Computed properties of MgSn3PbSe3Te2 (Cm)

This crystal was modelled from MgPb4Se3Te2 (Cm; itself made from PbSe by substitution) by replacing 75% of the Pb by Sn in an ordered pattern.

How was it computed?
PBE: plane-wave DFT (VASP), gave the structure
HSE06@PBE: hybrid DFT (GPAW), at the PBE geometry
SevenNet-0: machine-learned potential, relaxed for itself

Computing times, on virtual CPUs of a shared server
Method | k-points | One run
PBE (VASP) | 5×5×4 | not given
HSE06@PBE (GPAW) | 3×3×2 | 2.8 min on 4 CPUs
SevenNet-0 | n/a | under 1 s on 1 CPU
One run is the wall time to compute the 10-atom cell from scratch, at fixed geometry with those k-points, plus any analysis of its bands, orbitals and charges, which differs between methods.

A machine-learned potential finds that this structure, once disturbed, distorts and gains at least 6 meV per atom. Spin-orbit coupling is left out of the properties listed below, though the crystal holds Pb and Te.

Where are the atoms?
The crystal is monoclinic (Cm). Its primitive cell in POSCAR format:
MgSn3PbSe3Te2
1.0
-0.0081 3.1131 -6.8806
-0.0081 -3.1131 -6.8806
-6.871 0 6.8759
Mg Se Te Sn Pb
1 3 2 3 1
Direct
0.4092 0.4092 0.5917
0.8877 0.8877 0.5822
0.3024 0.3024 0.2221
0.6773 0.6773 0.7799
0.1172 0.1172 0.4064
0.4914 0.4914 0.9691
0.0093 0.0093 0.0006
0.8027 0.8027 0.2154
0.6098 0.6098 0.4242
0.1931 0.1931 0.8084

Mg has 4 Se at 2.72 to 3.12 and 2 Te at 2.98 to 3.03 Å.

What does the calculation predict?
Property | Method and value
Band gap (eV) | PBE gives 0.28, HSE06@PBE gives 0.56
Formation energy (eV/atom) | PBE gives −0.504, SevenNet-0 gives −0.530
Volume per atom (Å³) | PBE gives 29.47, SevenNet-0 gives 29.21

What is known of its stability?
At 0 K, SevenNet-0 finds it unstable, with imaginary vibration at the zone centre (down to 100i cm⁻¹).